Monoclinic Ag5CuGe2 from first principles

Ag5CuGe2 was built from Ag5CuSn2 (Pm; itself made from Ag3Sn by substitution) by replacing Sn by Ge.

We optimised the atoms and lattice with plane-wave PBEsol in VASP, keeping the symmetry. For comparison we relaxed it with the machine-learned potential PET-MAD-S 1.6.

Computing times, on virtual CPUs of a shared server
Method | k-points | One run
PBEsol (VASP) | 7×7×6 | 3.3 min on 2 CPUs
LAK (VASP) | 7×7×6 | 11 min on 8 CPUs
PET-MAD-S 1.6 | n/a | under 1 s on 1 CPU
One run is the wall time to compute the 8-atom cell from scratch, at fixed geometry with those k-points, plus any analysis of its bands, orbitals and charges, which differs between methods.

The density of states is a broadened average over interpolated bands, and can be 20% or more from the value at the Fermi level itself. A review of the runs doubts the density of states from PBEsol (VASP) and LAK (VASP), as the k-mesh, or the interpolation on it, may be too coarse.

Property | PBEsol | PET-MAD-S 1.6
Formation energy (eV/atom) | 0.071 | 0.162
Volume per atom (Å³) | 16.08 | 16.59
Bulk modulus (GPa) | n/a | 94
Density of states at E_F (states/eV per atom) | 0.26 | n/a

It has no band gap in PBEsol.

At 0 K, PET-MAD-S 1.6 finds a vibration that is very soft or unstable. In PBEsol it is unstable against its elements.

The crystal is monoclinic (Pm). Its primitive cell in extended XYZ format, in Å:
8
Lattice="4.919 0 0.0402 0 4.552 0 0.0478 0 5.7469" pbc="T T T"
Cu 4.142 2.276 4.355
Ag 1.732 2.276 5.701
Ag 3.288 0 2.954
Ag 0.787 0 4.313
Ag 0.873 0 1.453
Ag 4.099 2.276 1.455
Ge 3.402 0 5.722
Ge 1.591 2.276 2.942